Relaxed structures: Cs2MoOCl5

Films of Cs2MoOCl5 with (100) faces were cut to different thicknesses. Each has the bulk's composition, and bare surfaces. Indices refer to the conventional cell of the ordered crystal (I4mm). The in-plane lattice was held at the bulk's, and all atoms relaxed.

The (100) surface of Cs2MoOCl5 (I4mm), 3.6 Å film, spin-polarized, relaxed in HSE06:
9
Lattice="7.398 0 0 0 10.468 0 0 0 16.3638" pbc="T T F"
Cl 2 7.845 6.489
Cl 5.398 7.845 6.489
Cs 0 5.658 8.182
O 3.699 5.996 8.182
Mo 3.699 7.656 8.182
Cs 0 10.126 8.182
Cl 3.699 10.217 8.182
Cl 2 7.845 9.874
Cl 5.398 7.845 9.874

The (100) surface of Cs2MoOCl5 (I4mm), 3.6 Å film, spin-polarized, relaxed in PBEsol:
9
Lattice="7.1654 0 0 0 10.1849 0 0 0 16.3638" pbc="T T F"
Cl 1.899 7.642 6.492
Cl 5.267 7.642 6.492
Cs 0 5.474 8.182
O 3.583 5.759 8.182
Mo 3.583 7.445 8.182
Cs 0 9.882 8.182
Cl 3.583 9.984 8.182
Cl 1.899 7.642 9.872
Cl 5.267 7.642 9.872

The (100) surface of Cs2MoOCl5 (I4mm), 3.6 Å film, spin-polarized, relaxed in r2SCAN:
9
Lattice="7.2616 0 0 0 10.3484 0 0 0 16.3638" pbc="T T F"
Cl 1.932 7.759 6.48
Cl 5.329 7.759 6.48
Cs 0 5.531 8.182
O 3.631 5.89 8.182
Mo 3.631 7.567 8.182
Cs 0 10.061 8.182
Cl 3.631 10.14 8.182
Cl 1.932 7.759 9.884
Cl 5.329 7.759 9.884

The (100) surface of Cs2MoOCl5 (I4mm), 7.2 Å film, spin-polarized, relaxed in HSE06:
18
Lattice="7.398 0 0 0 10.468 0 0 0 19.9465" pbc="T T F"
Cl 2.015 7.733 6.613
Cl 5.383 7.733 6.613
Cl 3.699 10.199 8.171
Cs 0 10.321 8.182
Mo 3.699 7.648 8.27
Cs 0 5.456 8.404
O 3.699 6.005 8.517
Cl 1.696 2.737 9.944
Cl 5.702 2.737 9.944
Cl 2.003 7.971 10.002
Cl 5.395 7.971 10.002
O 0 0.771 11.429
Cs 3.699 0.222 11.542
Mo 0 2.414 11.677
Cl 0 4.965 11.775
Cs 3.699 5.087 11.764
Cl 1.684 2.499 13.334
Cl 5.714 2.499 13.334

The (100) surface of Cs2MoOCl5 (I4mm), 7.2 Å film, spin-polarized, relaxed in PBEsol:
18
Lattice="7.1654 0 0 0 10.1849 0 0 0 19.9465" pbc="T T F"
Cl 1.909 7.551 6.637
Cl 5.256 7.551 6.637
Cl 3.583 9.967 8.224
Mo 3.583 7.439 8.286
Cs 0 10.066 8.264
Cs 0 5.288 8.407
O 3.583 5.769 8.531
Cl 1.684 2.649 9.928
Cl 5.481 2.649 9.928
Cl 1.898 7.741 10.019
Cl 5.267 7.741 10.019
O 0 0.677 11.416
Cs 3.583 0.196 11.539
Mo 0 2.346 11.66
Cl 0 4.874 11.723
Cs 3.583 4.974 11.682
Cl 1.673 2.458 13.309
Cl 5.492 2.458 13.309

The (100) surface of Cs2MoOCl5 (I4mm), 7.2 Å film, spin-polarized, relaxed in r2SCAN:
18
Lattice="7.2616 0 0 0 10.3484 0 0 0 19.9465" pbc="T T F"
Cl 1.946 7.664 6.593
Cl 5.316 7.664 6.593
Cl 3.631 10.115 8.194
Cs 0 10.244 8.219
Mo 3.631 7.561 8.255
Cs 0 5.355 8.371
O 3.631 5.899 8.499
Cl 1.705 2.686 9.946
Cl 5.556 2.686 9.946
Cl 1.926 7.86 10.001
Cl 5.336 7.86 10.001
O 0 0.725 11.448
Cs 3.631 0.181 11.575
Mo 0 2.387 11.692
Cs 3.631 5.07 11.728
Cl 0 4.941 11.753
Cl 1.685 2.49 13.354
Cl 5.576 2.49 13.354

The (100) surface of Cs2MoOCl5 (I4mm), 10.7 Å film, spin-polarized, relaxed in HSE06:
27
Lattice="7.398 0 0 0 10.468 0 0 0 23.5292" pbc="T T F"
Cl 2.012 7.757 6.453
Cl 5.386 7.757 6.453
Mo 3.699 7.651 8.107
Cl 3.699 10.198 8.12
Cs 0 10.281 8.089
Cs 0 5.448 8.332
O 3.699 6.005 8.341
Cl 1.986 7.935 9.828
Cl 5.412 7.935 9.828
Cl 1.677 2.644 10.062
Cl 5.721 2.644 10.062
O 0 0.761 11.765
Mo 0 2.42 11.765
Cl 0 4.995 11.765
Cs 3.699 5.32 11.765
Cs 3.699 10.461 11.765
Cl 1.677 2.644 13.467
Cl 5.721 2.644 13.467
Cl 1.986 7.935 13.701
Cl 5.412 7.935 13.701
Cs 0 5.448 15.197
O 3.699 6.005 15.188
Mo 3.699 7.651 15.422
Cl 3.699 10.198 15.409
Cs 0 10.281 15.44
Cl 2.012 7.757 17.076
Cl 5.386 7.757 17.076

The (100) surface of Cs2MoOCl5 (I4mm), 10.7 Å film, spin-polarized, relaxed in PBEsol:
27
Lattice="7.1654 0 0 0 10.1849 0 0 0 23.5292" pbc="T T F"
Cl 1.907 7.567 6.556
Cl 5.258 7.567 6.556
Mo 3.583 7.44 8.204
Cs 0 10.032 8.225
Cl 3.583 9.967 8.236
Cs 0 5.284 8.398
O 3.583 5.769 8.444
Cl 1.881 7.717 9.92
Cl 5.284 7.717 9.92
Cl 1.668 2.574 10.069
Cl 5.498 2.574 10.069
Cs 3.583 0 11.765
O 0 0.663 11.765
Mo 0 2.348 11.765
Cl 0 4.897 11.765
Cs 3.583 5.179 11.765
Cl 1.668 2.574 13.46
Cl 5.498 2.574 13.46
Cl 1.881 7.717 13.609
Cl 5.284 7.717 13.609
Cs 0 5.284 15.131
O 3.583 5.769 15.085
Mo 3.583 7.44 15.325
Cs 0 10.032 15.305
Cl 3.583 9.967 15.293
Cl 1.907 7.567 16.974
Cl 5.258 7.567 16.974

The (100) surface of Cs2MoOCl5 (I4mm), 10.7 Å film, spin-polarized, relaxed in r2SCAN:
27
Lattice="7.2616 0 0 0 10.3484 0 0 0 23.5292" pbc="T T F"
Cl 1.943 7.682 6.489
Cl 5.319 7.682 6.489
Mo 3.631 7.562 8.152
Cl 3.631 10.118 8.175
Cs 0 10.208 8.161
Cs 0 5.351 8.331
O 3.631 5.898 8.384
Cl 1.913 7.837 9.882
Cl 5.349 7.837 9.882
Cl 1.685 2.608 10.056
Cl 5.576 2.608 10.056
O 0 0.712 11.765
Mo 0 2.389 11.765
Cl 0 4.962 11.765
Cs 3.631 5.261 11.765
Cs 3.631 10.345 11.765
Cl 1.685 2.608 13.473
Cl 5.576 2.608 13.473
Cl 1.913 7.837 13.648
Cl 5.349 7.837 13.648
O 3.631 5.898 15.145
Cs 0 5.351 15.198
Mo 3.631 7.562 15.377
Cl 3.631 10.118 15.354
Cs 0 10.208 15.368
Cl 1.943 7.682 17.04
Cl 5.319 7.682 17.04

The (100) surface of Cs2MoOCl5 (I4mm), 14.3 Å film, spin-polarized, relaxed in HSE06:
36
Lattice="7.398 0 0 0 10.468 0 0 0 27.112" pbc="T T F"
Cl 2.015 7.782 6.439
Cl 5.383 7.782 6.439
Mo 3.699 7.662 8.094
Cl 3.699 10.204 8.126
Cs 0 10.297 8.071
Cs 0 5.469 8.276
O 3.699 6.014 8.317
Cl 1.987 7.93 9.821
Cl 5.411 7.93 9.821
Cl 1.682 2.7 9.891
Cl 5.716 2.7 9.891
O 0 0.756 11.508
Mo 0 2.415 11.583
Cl 0 4.978 11.716
Cs 3.699 5.254 11.679
Cs 3.699 10.435 11.714
Cl 1.685 2.563 13.28
Cl 5.713 2.563 13.28
Cl 2.014 7.797 13.832
Cl 5.384 7.797 13.832
Cs 0 0.02 15.433
Cs 0 5.201 15.398
Cl 3.699 10.212 15.396
Mo 3.699 7.649 15.529
O 3.699 5.99 15.604
Cl 2.017 7.934 17.221
Cl 5.381 7.934 17.221
Cl 1.712 2.696 17.29
Cl 5.686 2.696 17.29
Cs 3.699 0.235 18.836
O 0 0.78 18.795
Mo 0 2.428 19.018
Cl 0 4.97 18.986
Cs 3.699 5.063 19.041
Cl 1.684 2.548 20.673
Cl 5.714 2.548 20.673

The (100) surface of Cs2MoOCl5 (I4mm), 14.3 Å film, spin-polarized, relaxed in PBEsol:
36
Lattice="7.1654 0 0 0 10.1849 0 0 0 27.112" pbc="T T F"
Cl 1.91 7.586 6.584
Cl 5.255 7.586 6.584
Mo 3.583 7.449 8.233
Cs 0 10.043 8.256
Cl 3.583 9.97 8.28
Cs 0 5.298 8.395
O 3.583 5.776 8.464
Cl 1.673 2.614 9.978
Cl 5.493 2.614 9.978
Cl 1.882 7.712 9.956
Cl 5.284 7.712 9.956
O 0 0.66 11.609
Mo 0 2.346 11.668
Cs 3.583 5.125 11.726
Cl 0 4.888 11.769
Cs 3.583 10.165 11.771
Cl 1.677 2.519 13.353
Cl 5.488 2.519 13.353
Cl 1.906 7.611 13.759
Cl 5.26 7.611 13.759
Cs 0 5.072 15.341
Cl 3.583 9.981 15.343
Cs 0 0.032 15.386
Mo 3.583 7.438 15.444
O 3.583 5.753 15.503
Cl 1.91 7.707 17.134
Cl 5.256 7.707 17.134
Cl 1.701 2.619 17.156
Cl 5.464 2.619 17.156
O 0 0.684 18.648
Cs 3.583 0.205 18.717
Cl 0 4.878 18.832
Mo 0 2.356 18.879
Cs 3.583 4.95 18.856
Cl 1.673 2.494 20.528
Cl 5.493 2.494 20.528

The (100) surface of Cs2MoOCl5 (I4mm), 14.3 Å film, spin-polarized, relaxed in r2SCAN:
36
Lattice="7.2616 0 0 0 10.3484 0 0 0 27.112" pbc="T T F"
Cl 1.945 7.691 6.497
Cl 5.316 7.691 6.497
Mo 3.631 7.568 8.161
Cl 3.631 10.119 8.189
Cs 0 10.214 8.161
Cs 0 5.364 8.313
O 3.631 5.903 8.391
Cl 1.913 7.835 9.896
Cl 5.349 7.835 9.896
Cl 1.69 2.642 9.958
Cl 5.572 2.642 9.958
O 0 0.71 11.615
Mo 0 2.388 11.663
Cl 0 4.956 11.75
Cs 3.631 5.209 11.715
Cs 3.631 10.336 11.743
Cl 1.693 2.563 13.36
Cl 5.569 2.563 13.36
Cl 1.938 7.737 13.752
Cl 5.324 7.737 13.752
Cs 0 0.034 15.397
Cs 0 5.162 15.369
Mo 3.631 7.562 15.449
Cl 3.631 10.13 15.362
O 3.631 5.884 15.497
Cl 1.718 2.661 17.216
Cl 5.544 2.661 17.216
Cl 1.941 7.816 17.154
Cl 5.32 7.816 17.154
O 0 0.728 18.721
Cs 3.631 0.19 18.799
Cl 0 4.944 18.923
Mo 0 2.393 18.951
Cs 3.631 5.04 18.951
Cl 1.685 2.517 20.615
Cl 5.576 2.517 20.615
